Relaxed structures: MgZnO2

The amount of Ga in MgZnO2 was varied, by putting it in place of one Zn atom (site 3 of 3) in cells of 36 and 24 atoms. In each cell the atoms and the lattice relaxed.

Ga substituting for Zn (site 3 of 3) in MgZnO2 (P3m1), 11.1% Ga, relaxed in PBEsol (VASP):
{"group": "P31m", "cell": {"a": 5.672, "c": 15.446}, "sites": [["Ga", "1a", 0, 0, 0.8317], ["Mg", "1a", 0, 0, 0.1676], ["Mg", "2b", "1/3", "2/3", 0.1656], ["Mg", "3c", 0, 0.6647, 0.9982], ["Mg", "3c", 0, 0.6672, 0.6616], ["O", "1a", 0, 0, 0.2952], ["O", "1a", 0, 0, 0.6303], ["O", "1a", 0, 0, 0.9544], ["O", "2b", "1/3", "2/3", 0.2937], ["O", "2b", "1/3", "2/3", 0.6316], ["O", "2b", "1/3", "2/3", 0.9607], ["O", "3c", 0, 0.6661, 0.4642], ["O", "3c", 0, 0.6688, 0.1251], ["O", "3c", 0, 0.6821, 0.7944], ["Zn", "1a", 0, 0, 0.4995], ["Zn", "2b", "1/3", "2/3", 0.5003], ["Zn", "2b", "1/3", "2/3", 0.8328], ["Zn", "3c", 0, 0.6657, 0.3345]]}

Ga substituting for Zn (site 3 of 3) in MgZnO2 (P3m1), 11.1% Ga, relaxed in LDA (SIESTA):
{"group": "P31m", "cell": {"a": 5.645, "c": 15.21}, "sites": [["Ga", "1a", 0, 0, 0.8305], ["Mg", "1a", 0, 0, 0.1682], ["Mg", "2b", "1/3", "2/3", 0.1661], ["Mg", "3c", 0, 0.6645, 0.9974], ["Mg", "3c", 0, 0.667, 0.6605], ["O", "1a", 0, 0, 0.2973], ["O", "1a", 0, 0, 0.6301], ["O", "1a", 0, 0, 0.9547], ["O", "2b", "1/3", "2/3", 0.2957], ["O", "2b", "1/3", "2/3", 0.6312], ["O", "2b", "1/3", "2/3", 0.96], ["O", "3c", 0, 0.6661, 0.4653], ["O", "3c", 0, 0.6687, 0.126], ["O", "3c", 0, 0.6797, 0.7941], ["Zn", "1a", 0, 0, 0.4988], ["Zn", "2b", "1/3", "2/3", 0.4995], ["Zn", "2b", "1/3", "2/3", 0.8313], ["Zn", "3c", 0, 0.6657, 0.3349]]}

Ga substituting for Zn (site 3 of 3) in MgZnO2 (P3m1), 16.7% Ga, spin-polarized, relaxed in PBEsol (VASP):
24
Lattice="0 0 3.2871 0 -2.8467 -1.6435 30.8074 0 0" pbc="T T T"
O 1.955 -1.898 0
Zn 5.074 -1.898 0
O 7.107 -1.898 0
Mg 10.058 -1.898 0
O 12.195 -1.898 0
Mg 15.391 -1.898 0
O 17.332 -1.898 0
Zn 20.614 -1.898 0
O 22.592 -1.898 0
Mg 25.698 -1.898 0
O 27.692 -1.898 0
Mg 30.772 -1.898 0
Mg 2.509 0 0
O 4.513 0 0
Zn 7.601 0 0
O 9.658 0 0
Ga 12.783 0 0
O 14.721 0 0
Mg 18.008 0 0
O 19.966 0 0
Zn 23.18 0 0
O 25.167 0 0
Zn 28.272 0 0
O 30.262 0 0

Ga substituting for Zn (site 3 of 3) in MgZnO2 (P3m1), 16.7% Ga, spin-polarized, relaxed in LDA (SIESTA):
24
Lattice="0 0 3.2814 0 -2.8418 -1.6407 30.1364 0 0" pbc="T T T"
O 1.939 -1.895 0
Zn 4.941 -1.895 0
O 6.957 -1.895 0
Mg 9.774 -1.895 0
O 11.889 -1.895 0
Mg 15.036 -1.895 0
O 16.974 -1.895 0
Zn 20.183 -1.895 0
O 22.15 -1.895 0
Mg 25.145 -1.895 0
O 27.132 -1.895 0
Mg 30.089 -1.895 0
Mg 2.447 0 0
O 4.444 0 0
Zn 7.385 0 0
O 9.412 0 0
Ga 12.448 0 0
O 14.383 0 0
Mg 17.63 0 0
O 19.583 0 0
Zn 22.682 0 0
O 24.656 0 0
Zn 27.651 0 0
O 29.628 0 0
